Crystal record: CsPbTlCl6 (P312)

The starting structure is a calculated one from the Alexandria database (agm005091469).

Method
r2SCAN: meta-GGA DFT (our DFT code), gave the structure
HSE06: hybrid DFT (PySCF), at the r2SCAN geometry
PBEsol: plane-wave DFT (our DFT code), relaxed for itself

Computing times, on virtual CPUs of a shared Intel Xeon server
Method | k-points | One run
r2SCAN (our DFT code) | 4×4×4 | 68 s on 1 CPU
PBEsol (our DFT code) | 4×4×4 | 53 s on 1 CPU
mBEEF (VASP) | 4×4×4 | not given
r2SCAN+SOC (our DFT code) | 4×4×4 | 76 s on 2 CPUs
HSE06 (PySCF) | 2×2×2 | not given
HISS (our DFT code) | 2×2×2 | 72 s on 1 CPU
HSE06+BSE (VASP) | 4×4×4 | not given
One run is the wall time to compute the 9-atom cell from scratch, at fixed geometry with those k-points, plus any analysis of its bands, orbitals and charges, which differs between methods. The time of a method with +BSE in its name includes its semilocal bands and screening, but not the run whose gap it borrows.

Spin-orbit coupling is left out of the properties listed below, though the crystal holds Pb and Tl.

Structure
The crystal is trigonal (P312). Its primitive cell in POSCAR format:
CsPbTlCl6
1.0
0 -6.2842 3.6282
0 6.2842 3.6282
-7.5224 0 0
Cl Cs Tl Pb
6 1 1 1
Direct
0.0297 0.3871 0.2962
0.6129 0.6426 0.2962
0.3574 0.9703 0.2962
0.6129 0.9703 0.7038
0.3574 0.3871 0.7038
0.0297 0.6426 0.7038
0 0 0
0.3333 0.6667 0.5
0.6667 0.3333 0.5

Properties
Property | r2SCAN | HSE06 | PBEsol
Band gap (eV) | 2.39 | 2.99 | 2.03
Formation energy (eV/atom) | −1.382 | n/a | −1.211
Volume per atom (Å³) | 38.11 | n/a | 36.97
Bulk modulus (GPa) | n/a | n/a | 12
Harmonic-mean electron mass (m_e) | 1.917 | n/a | 1.696
Long-wavelength refractive index | 1.69 | n/a | 1.75

In r2SCAN the gap is indirect; the valence edge is mainly Cl p and Pb s; the conduction edge is mainly Cl p and Tl s. Local-orbital LDA in the program CP2K disagrees on the volume per atom, giving 33.60 Å³. The machine-learned potential MACE-MPA-0 disagrees on the volume per atom, giving 41.25 Å³. Excitons were added by the Bethe-Salpeter equation (HSE06+BSE, in VASP), on r2SCAN bands moved rigidly to the gap of HSE06. In tests, such excitons' binding energies lay 10 to 90% above those of published calculations. The ions are held still. In a polar crystal their screening weakens the real binding, at times severalfold if it is well under 1 eV. HSE06's gap is often 1 to 3 eV too narrow in a wide-gap crystal, and about 1 eV in a thin film, which puts the excitons too low by as much, and an index up to 15% too high. In HSE06+BSE, the lowest direct exciton's binding energy is 1.42 eV and the lowest bright exciton's energy is 1.71 eV. The binding energy counts from the smallest direct gap, and that exciton is bright.

Stability
At 0 K, r2SCAN finds a vibration that is very soft or unstable.